Crystal record: Pb3Si2GeC6 (P31m)

This crystal was derived from PbSiC2 (P3m1; itself made from SiC by substitution) by replacing 33.3% of the Si by Ge in an ordered pattern.

How was it computed?
We optimised the atoms and lattice with plane-wave PBE in our DFT code, keeping the symmetry. We then ran G0W0@PBE (VASP) on the result. For comparison we relaxed it with the machine-learned potential PET-MAD-S 1.6+D3(BJ).

Computing times, on virtual CPUs of a shared Intel Xeon (Granite Rapids) server
Method | k-points | One run
PBE (our DFT code) | 4×5×5 | 76 s on 1 CPU
r2SCAN (our DFT code) | 4×5×5 | 56 s on 1 CPU
HSE06@PBE (GPAW) | 3×3×3 | not given
G0W0@PBE (VASP) | 2×2×2 | not given
PET-MAD-S 1.6+D3(BJ) | n/a | under 1 s on 1 CPU
One run is the wall time to compute the 12-atom cell from scratch, at fixed geometry with those k-points, plus any analysis of its bands, orbitals and charges, which differs between methods.

The G0W0@PBE gap is rough, as its k-mesh is coarse. Spin-orbit coupling is left out of the properties listed below, though the crystal holds Pb. The formation energy's elemental references include diamond-cubic C.

What does the calculation predict?
Property | Method and value
Band gap (eV) | PBE gives 0.52, G0W0@PBE gives 0.97
Formation energy (eV/atom) | PBE gives 0.904, PET-MAD-S 1.6+D3(BJ) gives 0.901
Volume per atom (Å³) | PBE gives 14.70, PET-MAD-S 1.6+D3(BJ) gives 14.38
Bulk modulus (GPa) | PBE gives 128, PET-MAD-S 1.6+D3(BJ) gives 129

In PBE the gap is direct in this ordered cell; the valence edge is mainly C p; the conduction edge is mainly C s and Pb s. The hybrid HSE06@PBE in the program GPAW disagrees on the band gap, giving 1.26 eV.

What is known of its stability?
At 0 K, PBE finds no imaginary vibration at the zone centre. In PBE it is unstable against its elements.

Where are the atoms?
The crystal is trigonal, P31m (No. 157), with a = 5.956 Å, c = 5.740 Å. Its sites are C 1a (0, 0, 0.849), 2b (1/3, 2/3, 0.829), 3c (0, 0.3500, 0.407); Ge 1a (0, 0, 0.507); Si 2b (1/3, 2/3, 0.505); Pb 3c (0, 0.3379, 0.002).